Relaxed structures: Ga3B2As5

One point defect at a time was put into Ga3B2As5: Ga vacancy (site 1 of 2); Li interstitial. The perfect cell has 70 atoms. Its lattice was held, and the atoms relaxed.

Ga3B2As5 (started in Imm2), relaxed in PBEsol (doubtful: it relaxed to a cell whose proportions differ from the given one's by over 8%):
{"group": "Cm", "cell": {"a": 6.533, "b": 18.605, "c": 3.711, "beta": 124.54}, "sites": [["As", "2a", 0.2144, 0.5, 0.2144], ["As", "4b", 0.2221, 0.3138, 0.2222], ["As", "4b", 0.2921, 0.0998, 0.2922], ["B", "4b", 0.0027, 0.4058, 0.0029], ["Ga", "2a", 0.4999, 0.5, 0.9996], ["Ga", "4b", 0.0009, 0.1996, 0.0007]]}

Ga3B2As5 (Imm2), relaxed in r2SCAN+D3(BJ)-ATM:
{"group": "Imm2", "cell": {"a": 3.715, "b": 18.589, "c": 5.374}, "sites": [["As", "2b", 0, 0.5, 0.7842], ["As", "4d", 0, 0.0997, 0.7097], ["As", "4d", 0, 0.3132, 0.777], ["B", "4d", 0, 0.4055, 0.9968], ["Ga", "2a", 0, 0, 0.0002], ["Ga", "4d", 0, 0.1995, 0.9996]]}

A neutral Ga vacancy (site 1 of 2) in Ga3B2As5 (Imm2), 70-atom cell, relaxed in r2SCAN:
69
Lattice="-5.5924 9.3242 -2.696 -5.5924 -9.3242 -2.696 -3.7279 0 10.7833" pbc="T T T"
As -9.343 0 -3.86
B -9.321 -1.774 -2.726
B -9.393 1.767 -2.701
As -7.453 -1.859 -1.575
As -3.73 -1.855 -1.569
As -7.481 1.881 -1.578
As -3.709 1.867 -1.59
As -11.18 1.813 -1.488
As -7.064 -5.879 -1.222
As -4.118 -5.879 -1.22
As -7.466 5.829 -1.221
As -3.69 5.834 -1.219
B -7.379 -7.56 -0.005
Ga -7.41 -3.751 -0.032
Ga -3.765 -3.753 -0.031
Ga -11.194 -0.058 0.032
Ga -7.464 0.006 -0.014
Ga -3.712 0.01 -0.009
Ga -7.375 3.723 0.002
Ga -3.476 3.714 -0.024
B -7.47 7.553 -0.035
As -5.599 7.441 1.117
As -9.295 -3.491 1.477
As -5.587 -3.46 1.511
As -13.062 -0.012 1.541
As -9.316 0.001 1.543
As -5.586 0.011 1.528
As -1.837 0.005 1.531
As -9.275 3.491 1.491
As -5.436 3.483 1.469
Ga -9.338 -5.6 2.706
Ga -5.589 -5.592 2.712
B -9.301 -1.763 2.673
B -5.601 -1.75 2.69
B -9.316 1.775 2.68
B -5.544 1.775 2.665
Ga -9.344 5.602 2.704
Ga -5.58 5.592 2.691
As -11.166 -1.876 3.827
As -7.463 -1.866 3.839
As -3.736 -1.855 3.826
As -11.227 1.86 3.813
As -7.443 1.877 3.818
As -3.688 1.884 3.812
As -7.463 -5.826 4.204
As -7.463 5.836 4.185
B -7.51 -7.569 5.375
Ga -11.07 -3.712 5.437
Ga -7.576 -3.706 5.446
Ga -11.194 0.002 5.383
Ga -7.458 0.006 5.381
Ga -3.719 0.008 5.379
Ga -11.43 3.714 5.375
Ga -7.529 3.725 5.398
B -7.457 7.553 5.376
As -9.313 7.478 6.525
As -9.335 -7.316 6.551
As -5.637 -3.486 6.883
As -9.324 0.014 6.921
As -5.588 0 6.913
As -9.468 3.494 6.863
As -5.638 3.495 6.887
As -9.325 -3.639 7.072
Ga -9.318 -9.235 8.025
B -9.32 -1.778 8.016
B -5.591 -1.766 8.064
B -9.359 1.783 8.057
B -5.565 1.756 8.06
Ga -9.314 5.607 8.082

A neutral Ga vacancy (site 1 of 2) in Ga3B2As5 (Imm2), 70-atom cell, relaxed in PBEsol (doubtful: it relaxed to a cell whose proportions differ from the given one's by over 8%):
69
Lattice="-5.5651 9.3027 -2.6875 -5.5651 -9.3027 -2.6875 -3.7176 0 10.7655" pbc="T T T"
As -9.306 0.003 -3.842
B -9.278 -1.763 -2.716
B -9.35 1.76 -2.692
As -7.418 -1.854 -1.576
As -3.711 -1.852 -1.571
As -7.454 1.881 -1.586
As -3.693 1.863 -1.598
As -11.128 1.812 -1.485
As -6.994 -5.879 -1.232
As -4.14 -5.88 -1.235
As -7.433 5.824 -1.215
As -3.664 5.834 -1.216
B -7.343 -7.545 -0.001
Ga -7.378 -3.756 -0.04
Ga -3.75 -3.759 -0.043
Ga -11.15 -0.062 0.035
Ga -7.435 0.009 -0.015
Ga -3.695 0.012 -0.009
Ga -7.333 3.719 0.002
Ga -3.443 3.711 -0.029
B -7.438 7.541 -0.031
As -5.576 7.42 1.105
As -9.252 -3.475 1.481
As -5.563 -3.439 1.509
As -5.564 0.01 1.54
As -1.822 0.007 1.535
As -9.229 3.472 1.496
As -5.396 3.463 1.47
As -13.003 -0.009 1.567
As -9.277 0.002 1.556
Ga -9.3 -5.584 2.708
Ga -5.564 -5.57 2.704
B -9.258 -1.756 2.676
B -5.579 -1.743 2.694
B -9.274 1.768 2.687
B -5.518 1.767 2.67
Ga -9.307 5.585 2.7
Ga -5.558 5.572 2.684
As -11.11 -1.88 3.824
As -7.436 -1.869 3.833
As -3.721 -1.851 3.813
As -11.175 1.857 3.804
As -7.407 1.874 3.808
As -3.664 1.884 3.797
As -7.428 -5.823 4.21
As -7.434 5.834 4.186
B -7.479 -7.555 5.38
Ga -10.996 -3.713 5.445
Ga -11.147 0.001 5.377
Ga -7.424 0.004 5.374
Ga -3.703 0.01 5.368
Ga -11.4 3.711 5.368
Ga -7.506 3.721 5.391
B -7.422 7.536 5.38
Ga -7.569 -3.706 5.452
As -9.273 7.464 6.517
As -9.295 -7.232 6.556
As -5.622 -3.466 6.875
As -9.286 0.007 6.926
As -5.564 0.001 6.916
As -9.444 3.473 6.857
As -5.623 3.475 6.887
As -9.284 -3.663 7.132
Ga -9.281 -9.188 7.988
B -9.282 -1.771 8.015
B -5.567 -1.76 8.057
B -5.54 1.745 8.057
B -9.323 1.773 8.052
Ga -9.275 5.589 8.066

A neutral Li interstitial in Ga3B2As5 (Imm2), 70-atom cell, relaxed in r2SCAN:
71
Lattice="-5.5924 9.3242 -2.696 -5.5924 -9.3242 -2.696 -3.7279 0 10.7833" pbc="T T T"
As -9.346 -0.001 -3.839
Ga -5.616 -5.638 -2.662
B -9.354 -1.761 -2.698
B -5.664 -1.768 -2.668
B -9.343 1.754 -2.689
B -5.615 1.771 -2.68
Ga -5.622 5.605 -2.677
As -11.21 -1.857 -1.556
As -11.207 1.852 -1.556
As -7.481 1.859 -1.55
As -3.754 1.863 -1.551
As -7.502 -1.858 -1.548
As -3.756 -1.865 -1.471
As -3.754 -5.851 -1.172
As -7.485 -5.843 -1.178
As -7.476 5.842 -1.173
As -3.754 5.845 -1.187
B -7.477 -7.562 0.005
Ga -7.484 -3.718 0.018
Ga -11.208 -0.003 0.018
Ga -7.483 0.005 0.022
Ga -3.755 0.033 0.045
Ga -0.027 0.003 0.021
Ga -7.475 3.715 0.017
Ga -3.747 3.724 0.011
B -7.479 7.565 0.005
Ga -3.756 -3.751 0.056
As -9.345 -3.473 1.516
As -5.631 -3.475 1.525
As -9.352 3.487 1.498
As -5.608 3.491 1.505
As -13.074 -0.007 1.551
As -9.347 0.001 1.556
As -5.626 0.002 1.562
As -1.885 0.002 1.56
Ga -9.364 -5.606 2.693
Ga -5.61 -5.611 2.691
B -9.35 -1.757 2.707
B -5.612 -1.756 2.712
B -9.36 1.771 2.682
B -5.606 1.773 2.684
Ga -9.331 5.61 2.691
Ga -5.613 5.614 2.709
As -11.21 -1.857 3.83
As -3.751 -1.855 3.834
As -11.215 1.857 3.829
As -7.484 1.931 3.788
As -3.755 1.86 3.83
As -7.483 -1.853 3.862
As -7.486 -5.896 4.165
As -7.481 5.849 4.203
Ga -7.484 0.129 5.34
B -7.487 -7.578 5.396
Ga -7.483 -3.818 5.356
Ga -11.227 -3.712 5.388
Ga -11.226 -0.003 5.396
Ga -3.74 0.002 5.396
Ga -11.215 3.686 5.423
Ga -7.485 3.741 5.415
B -7.479 7.562 5.388
As -9.347 -7.47 6.532
As -9.33 7.464 6.539
Li -7.484 -1.795 6.833
As -9.371 -3.519 6.908
As -5.594 -3.518 6.908
As -9.364 0.02 6.943
As -5.602 0.02 6.942
As -9.345 3.481 6.908
As -5.619 3.482 6.903
B -5.575 -1.768 8.115
B -5.623 1.771 8.101

A neutral Li interstitial in Ga3B2As5 (Imm2), 70-atom cell, relaxed in PBEsol (doubtful: it relaxed to a cell whose proportions differ from the given one's by over 8%):
71
Lattice="-5.5651 9.3027 -2.6875 -5.5651 -9.3027 -2.6875 -3.7176 0 10.7655" pbc="T T T"
As -9.301 -0.001 -3.817
Ga -5.59 -5.623 -2.656
B -9.307 -1.752 -2.683
B -5.626 -1.761 -2.657
B -9.299 1.744 -2.672
B -5.587 1.76 -2.667
Ga -5.596 5.588 -2.674
As -11.153 1.848 -1.554
As -3.734 1.859 -1.554
As -7.463 -1.855 -1.548
As -3.736 -1.863 -1.474
As -7.444 1.855 -1.55
As -3.736 -5.851 -1.16
As -7.45 -5.842 -1.165
As -7.439 5.84 -1.161
As -3.735 5.844 -1.178
B -7.444 -7.551 0.014
Ga -7.451 -3.713 0.017
Ga -11.159 -0.003 0.026
Ga -7.452 0.004 0.026
Ga -3.741 0.034 0.047
Ga -0.029 0.001 0.021
Ga -7.441 3.711 0.017
Ga -3.729 3.72 0.008
B -7.445 7.553 0.014
Ga -3.741 -3.748 0.056
As -5.591 7.45 1.134
As -9.301 -3.452 1.526
As -5.608 -3.453 1.531
As -9.309 3.468 1.505
As -5.58 3.474 1.51
As -13.016 -0.007 1.564
As -9.305 0.001 1.568
As -5.603 0.002 1.571
As -1.878 0.001 1.566
Ga -9.325 -5.588 2.688
Ga -5.586 -5.592 2.683
B -9.305 -1.746 2.715
B -5.591 -1.745 2.718
B -9.319 1.763 2.686
B -5.581 1.765 2.685
Ga -9.29 5.594 2.687
Ga -5.589 5.598 2.705
As -11.16 -1.854 3.822
As -3.735 -1.851 3.821
As -11.164 1.853 3.821
As -7.45 1.937 3.772
As -3.738 1.857 3.817
As -7.449 -1.847 3.859
As -7.453 -5.9 4.162
As -7.449 5.847 4.205
Ga -7.453 -3.82 5.348
Ga -7.456 0.143 5.335
B -7.455 -7.567 5.395
Ga -11.18 -3.707 5.38
Ga -11.18 -0.004 5.393
Ga -3.73 0.002 5.389
Ga -11.169 3.68 5.417
Ga -7.454 3.739 5.408
B -7.45 7.55 5.388
As -9.306 -7.453 6.518
As -9.292 7.446 6.525
Li -7.455 -1.79 6.8
As -9.333 -3.503 6.908
As -5.571 -3.502 6.904
As -9.326 0.019 6.944
As -5.582 0.02 6.94
As -9.306 3.46 6.907
As -5.595 3.461 6.9
B -5.565 -1.76 8.105
B -5.602 1.76 8.094

A neutral Li interstitial in Ga3B2As5 (Imm2), 70-atom cell, relaxed in r2SCAN+D3(BJ)-ATM:
71
Lattice="-5.5731 9.2947 -2.687 -5.5731 -9.2947 -2.687 -3.7154 0 10.7479" pbc="T T T"
As -9.314 -0.001 -3.826
Ga -5.597 -5.618 -2.655
B -9.321 -1.755 -2.688
B -5.642 -1.762 -2.657
B -9.312 1.748 -2.678
B -5.595 1.764 -2.67
Ga -5.603 5.586 -2.67
As -11.168 1.846 -1.551
As -11.172 -1.852 -1.55
As -7.475 -1.852 -1.542
As -3.743 -1.86 -1.466
As -7.456 1.853 -1.545
As -3.741 1.857 -1.546
As -7.459 -5.826 -1.174
As -3.742 -5.834 -1.168
As -7.45 5.824 -1.169
As -3.741 5.828 -1.183
B -7.452 -7.539 0.006
Ga -7.458 -3.707 0.016
Ga -11.17 -0.003 0.018
Ga -7.457 0.005 0.022
Ga -3.742 0.033 0.044
Ga -0.027 0.002 0.021
Ga -7.45 3.705 0.015
Ga -3.734 3.714 0.009
B -7.453 7.541 0.007
Ga -3.744 -3.74 0.054
As -9.313 -3.461 1.512
As -5.612 -3.462 1.52
As -13.03 -0.007 1.546
As -9.32 3.475 1.494
As -5.588 3.48 1.5
As -9.314 0.001 1.551
As -5.607 0.002 1.557
As -1.879 0.002 1.555
Ga -9.332 -5.587 2.683
Ga -5.591 -5.591 2.681
B -9.317 -1.75 2.7
B -5.593 -1.75 2.706
B -9.328 1.766 2.675
B -5.587 1.767 2.676
Ga -9.299 5.591 2.681
Ga -5.594 5.595 2.699
As -11.172 -1.852 3.818
As -3.739 -1.849 3.822
As -11.176 1.851 3.818
As -7.459 1.927 3.775
As -3.742 1.855 3.818
As -7.457 -1.847 3.851
As -7.461 -5.88 4.151
As -7.456 5.831 4.189
Ga -7.457 -3.808 5.337
Ga -7.458 0.131 5.324
B -7.461 -7.555 5.38
Ga -11.188 -3.702 5.369
Ga -11.187 -0.004 5.378
Ga -3.728 0.002 5.379
Ga -11.177 3.676 5.404
Ga -7.459 3.732 5.396
B -7.454 7.539 5.372
As -9.315 -7.446 6.511
As -9.3 7.44 6.518
Li -7.458 -1.79 6.806
As -9.338 -3.507 6.886
As -5.575 -3.507 6.885
As -9.332 0.02 6.921
As -5.583 0.02 6.92
As -9.313 3.469 6.886
As -5.6 3.469 6.881
B -5.558 -1.762 8.09
B -5.604 1.765 8.076
